Relaxed structures: SiO2

Hydrostatic pressure was applied to SiO2. The atoms and the lattice relaxed at each pressure.

SiO2 (P42/mnm), at 4 GPa, relaxed in PBEsol (Quantum ESPRESSO):
{"group": "P4_2/mnm", "cell": {"a": 4.174, "c": 2.672}, "sites": [["O", "4f", 0.1945, 0.8055, 0.5], ["Si", "2a", 0, 0, 0]]}

SiO2 (P42/mnm), at 8 GPa, relaxed in PBEsol (Quantum ESPRESSO):
{"group": "P4_2/mnm", "cell": {"a": 4.153, "c": 2.665}, "sites": [["O", "4f", 0.195, 0.805, 0.5], ["Si", "2a", 0, 0, 0]]}

SiO2 (P42/mnm), at 16 GPa, relaxed in PBEsol (Quantum ESPRESSO):
{"group": "P4_2/mnm", "cell": {"a": 4.116, "c": 2.651}, "sites": [["O", "4f", 0.1957, 0.8043, 0.5], ["Si", "2a", 0, 0, 0]]}

SiO2 (P42/mnm), at 16 GPa, relaxed in LDA (VASP):
{"group": "P4_2/mnm", "cell": {"a": 4.088, "c": 2.644}, "sites": [["O", "4f", 0.1961, 0.8039, 0.5], ["Si", "2a", 0, 0, 0]]}
